Relaxed structures: Cu2PbO2

In Cu2PbO2, every Pb atom was replaced by Ge, Ba or Pt. Each began in the structure of Cu2PbO2, and the atoms and the lattice relaxed within its symmetry.

Cu2PbO2 (C2/c), relaxed in PBEsol (Quantum ESPRESSO):
{"group": "C2/c", "cell": {"a": 8.047, "b": 8.153, "c": 5.892, "beta": 131.54}, "sites": [["Cu", "4a", 0, 0, 0], ["Cu", "4d", 0.25, 0.25, 0.5], ["O", "8f", 0.2124, 0.4325, 0.2867], ["Pb", "4e", 0, 0.3646, 0.75]]}

Cu2GeO2 (C2/c), relaxed in PBEsol (Quantum ESPRESSO):
{"group": "C2/c", "cell": {"a": 7.586, "b": 7.795, "c": 5.391, "beta": 129.5}, "sites": [["Cu", "4a", 0, 0, 0], ["Cu", "4d", 0.25, 0.25, 0.5], ["Ge", "4e", 0, 0.3813, 0.75], ["O", "8f", 0.1906, 0.4469, 0.2616]]}

Cu2BaO2 (C2/c), held on the lattice of Cu2PbO2, relaxed in PBEsol (Quantum ESPRESSO):
{"group": "C2/c", "cell": {"a": 8.053, "b": 8.173, "c": 5.903, "beta": 131.6}, "sites": [["Ba", "4e", 0, 0.3479, 0.75], ["Cu", "4a", 0, 0, 0], ["Cu", "4d", 0.25, 0.25, 0.5], ["O", "8f", 0.2276, 0.4185, 0.2871]]}
